Relaxed structures: CaCu2Ge

One point defect at a time was put into CaCu2Ge: Cu interstitial; B interstitial. The perfect cell has 32 atoms. Its lattice was held, and the atoms relaxed.

CaCu2Ge (P63/mmc), relaxed in PBEsol:
{"group": "P6_3/mmc", "cell": {"a": 4.126, "c": 9.764}, "sites": [["Ca", "2d", "1/3", "2/3", 0.75], ["Cu", "4f", "1/3", "2/3", 0.0489], ["Ge", "2a", 0, 0, 0]]}

A neutral Cu interstitial in CaCu2Ge (P63/mmc), 32-atom cell, relaxed in r2SCAN:
{"group": "P3m1", "cell": {"a": 8.3, "c": 9.868}, "sites": [["Ca", "1b", "1/3", "2/3", 0.7471], ["Ca", "1c", "2/3", "1/3", 0.2498], ["Ca", "3d", 0.1839, 0.3679, 0.2434], ["Ca", "3d", 0.3498, 0.1749, 0.7465], ["Cu", "1a", 0, 0, 0.3372], ["Cu", "1b", "1/3", "2/3", 0.0391], ["Cu", "1b", "1/3", "2/3", 0.4586], ["Cu", "1c", "2/3", "1/3", 0.544], ["Cu", "1c", "2/3", "1/3", 0.9569], ["Cu", "3d", 0.1634, 0.3268, 0.9541], ["Cu", "3d", 0.1649, 0.3297, 0.5401], ["Cu", "3d", 0.3265, 0.1633, 0.4412], ["Cu", "3d", 0.3312, 0.1656, 0.0412], ["Ge", "1a", 0, 0, 0.076], ["Ge", "1a", 0, 0, 0.5793], ["Ge", "3d", 0.0005, 0.5003, 0.9872], ["Ge", "3d", 0.5013, 0.0026, 0.4908]]}

A neutral Cu interstitial in CaCu2Ge (P63/mmc), 32-atom cell, relaxed in PBEsol:
{"group": "P3m1", "cell": {"a": 8.253, "c": 9.764}, "sites": [["Ca", "1b", "1/3", "2/3", 0.7469], ["Ca", "1c", "2/3", "1/3", 0.2498], ["Ca", "3d", 0.1843, 0.3686, 0.2433], ["Ca", "3d", 0.3494, 0.1747, 0.7472], ["Cu", "1a", 0, 0, 0.3335], ["Cu", "1b", "1/3", "2/3", 0.0385], ["Cu", "1b", "1/3", "2/3", 0.4575], ["Cu", "1c", "2/3", "1/3", 0.5447], ["Cu", "1c", "2/3", "1/3", 0.955], ["Cu", "3d", 0.1627, 0.3254, 0.9519], ["Cu", "3d", 0.1654, 0.3308, 0.5422], ["Cu", "3d", 0.3256, 0.1628, 0.4398], ["Cu", "3d", 0.3326, 0.1663, 0.0449], ["Ge", "1a", 0, 0, 0.0718], ["Ge", "1a", 0, 0, 0.5782], ["Ge", "3d", 0.0005, 0.5003, 0.9874], ["Ge", "3d", 0.5014, 0.0028, 0.4917]]}

A neutral B interstitial in CaCu2Ge (P63/mmc), 32-atom cell, relaxed in r2SCAN:
{"group": "P3m1", "cell": {"a": 8.3, "c": 9.868}, "sites": [["B", "1a", 0, 0, 0.3865], ["Ca", "1b", "1/3", "2/3", 0.7443], ["Ca", "1c", "2/3", "1/3", 0.2481], ["Ca", "3d", 0.1658, 0.3316, 0.243], ["Ca", "3d", 0.3537, 0.1768, 0.746], ["Cu", "1b", "1/3", "2/3", 0.0386], ["Cu", "1b", "1/3", "2/3", 0.4522], ["Cu", "1c", "2/3", "1/3", 0.5354], ["Cu", "1c", "2/3", "1/3", 0.9551], ["Cu", "3d", 0.1662, 0.3323, 0.9496], ["Cu", "3d", 0.1674, 0.3348, 0.5484], ["Cu", "3d", 0.3007, 0.1503, 0.4368], ["Cu", "3d", 0.3315, 0.1657, 0.0376], ["Ge", "1a", 0, 0, 0.6006], ["Ge", "1a", 0, 0, 0.9889], ["Ge", "3d", 0.0006, 0.5003, 0.9955], ["Ge", "3d", 0.5015, 0.0031, 0.4921]]}

A neutral B interstitial in CaCu2Ge (P63/mmc), 32-atom cell, relaxed in PBEsol:
{"group": "P3m1", "cell": {"a": 8.253, "c": 9.764}, "sites": [["B", "1a", 0, 0, 0.3872], ["Ca", "1b", "1/3", "2/3", 0.744], ["Ca", "1c", "2/3", "1/3", 0.2475], ["Ca", "3d", 0.1664, 0.3327, 0.2428], ["Ca", "3d", 0.3564, 0.1782, 0.7463], ["Cu", "1b", "1/3", "2/3", 0.0405], ["Cu", "1b", "1/3", "2/3", 0.45], ["Cu", "1c", "2/3", "1/3", 0.5354], ["Cu", "1c", "2/3", "1/3", 0.9538], ["Cu", "3d", 0.1663, 0.3325, 0.9464], ["Cu", "3d", 0.1671, 0.3342, 0.5499], ["Cu", "3d", 0.3002, 0.1501, 0.4363], ["Cu", "3d", 0.3313, 0.1656, 0.0399], ["Ge", "1a", 0, 0, 0.6058], ["Ge", "1a", 0, 0, 0.9871], ["Ge", "3d", 0.0008, 0.5004, 0.996], ["Ge", "3d", 0.5015, 0.003, 0.4909]]}
